Zr5Cd (P4/mmm)

This crystal was derived from Zr5Ag (P4/mmm) by replacing Ag by Cd.

Our DFT code relaxed the cell in r2SCAN, with our DFT code's soft PAW datasets, plane waves to 500 eV, Gaussian smearing of 0.1 eV. A copy was also relaxed with PBEsol (our DFT code).

Computing times, on virtual CPUs of a shared AMD EPYC server
Method | k-points | One run
r2SCAN (our DFT code) | 11×11×3 | 39 s on 1 CPU
PBEsol (our DFT code) | 11×11×3 | 26 s on 1 CPU
MS-PBEl (VASP) | 11×11×3 | not given
HSE06 (our DFT code) | 9×9×3 | 42 s on 4 CPUs
One run is the wall time to compute the 6-atom cell from scratch, at fixed geometry with those k-points, plus any analysis of its bands, orbitals and charges, which differs between methods.

The plasma energy is the unscreened one, from the bands' slopes on the Fermi surface, which was sampled on a fine grid of its own, and not on the k-mesh. It is not the plasmon's energy, which is shifted by transitions between bands. Among metals that have been measured, Drude fits to optical data mostly come within 10% of such values for simple and noble metals. They are up to about 40% lower for transition metals and their compounds, and lower still for strongly correlated ones. The mean over directions is a root mean square. The resistivity is only the part that phonons cause in a perfect, ordered crystal, by the Boltzmann equation with harmonic phonons and no thermal expansion. In tests, half of 74 compounds measured 1.1 to 2 times r2SCAN's value, or 1.2 to 2.1 times PBEsol's, in part from their defects. A quarter measured more, carbides often several times as much, and a few about a third less than was computed. With a mean free path under about 3 nm a real metal's resistivity begins to saturate. That is left out, and may be why PBEsol puts titanium's and vanadium's about 25% high. Vanadium's is 60% high in r2SCAN, which makes its coupling too strong. The mean over directions is the inverse of the mean conductivity, and is near a polycrystal's value.

The crystal is tetragonal, P4/mmm (No. 123), with a = 3.178 Å, c = 13.527 Å. Its sites are Zr 1a (0, 0, 0), 2g (0, 0, 0.3356), 2h (1/2, 1/2, 0.1678); Cd 1d (1/2, 1/2, 1/2).

Formation energy (eV/atom): r2SCAN gives −0.041, PBEsol gives −0.057
Volume per atom (Å³): r2SCAN gives 22.77, PBEsol gives 21.80
Resistivity from phonons at 300 K (mean over directions), in μΩ cm: r2SCAN gives 67.8, PBEsol gives 58.6
Drude plasma energy (mean over directions), in eV: r2SCAN gives 3.92, PBEsol gives 3.99

It has no band gap in r2SCAN, and the states at the Fermi level are mainly Zr d. It has none in HSE06 either.

At 0 K, r2SCAN finds no imaginary vibration in a supercell of 192 atoms.